Ag4Zn2SnSiO8 (P1)

This crystal was modelled from Ag2ZnSiO4 (Pc) by replacing 50% of the Si by Sn in an ordered pattern.

Method
Structure relaxed by HSE06 in the program VASP. Relaxed separately: r2SCAN (VASP) and the machine-learned potential SevenNet-0.

Computing times, on virtual CPUs of a shared Intel Xeon server
Method | k-points | One run
HSE06 (VASP) | 3×3×2 | 14 min on 16 CPUs
r2SCAN (VASP) | 6×5×4 | 5 min on 16 CPUs
rMS-RPBEl (VASP) | 6×5×4 | 5.9 min on 12 CPUs
SevenNet-0 | n/a | under 1 s on 1 CPU
One run is the wall time to compute the 16-atom cell from scratch, at fixed geometry with those k-points, plus any analysis of its bands, orbitals and charges, which differs between methods. Semilocal runs correct the energies, forces and stresses of HSE06 (VASP) for a coarse k-mesh, and a single run's time leaves them out.

The HSE06 k-mesh is coarse, which can put its gap about 0.05 eV off.

Structure
The crystal is triclinic (P1). Its primitive cell in extended XYZ format, in Å:
16
Lattice="5.5716 -0.0149 0.0054 -0.0118 5.6854 -0.0518 -5.512 -0.0512 7.1695" pbc="T T T"
O 0.831 1.605 5.104
O 3.978 3.998 1.474
O -2.316 0.767 6.964
O 0.434 4.79 3.026
O 0.397 2.3 1.994
O -2.295 3.613 5.552
O -1.95 1.028 3.749
O 0.842 4.398 0.399
Sn -2.803 1.738 5.344
Si 0.015 3.875 1.72
Zn -0.015 1.004 3.432
Zn 2.781 4.609 0.056
Ag -0.005 0.959 0.039
Ag 2.751 4.471 3.434
Ag 2.726 1.884 1.813
Ag 0.076 3.973 5.301

Properties
Property | HSE06 | r2SCAN | SevenNet-0
Band gap (eV) | 1.69 | 0.48 | n/a
Formation energy (eV/atom) | −1.240 | −1.325 | −1.173
Volume per atom (Å³) | 14.20 | 13.91 | 14.54
Bulk modulus (GPa) | n/a | n/a | 81
Harmonic-mean electron mass (m_e) | n/a | 0.258 | n/a

In HSE06 the valence edge is mainly Ag d and O p; the conduction edge is mainly Ag s and O s. PBEsol in the program VASP disagrees on the band gap, giving 0.00 eV.

Stability
At 0 K, SevenNet-0 finds no imaginary vibration in a supercell of 64 atoms. Its HSE06 energy of mixing from Ag2ZnSiO4 and Ag2ZnSnO4 in the Pc structure is +8 meV/atom.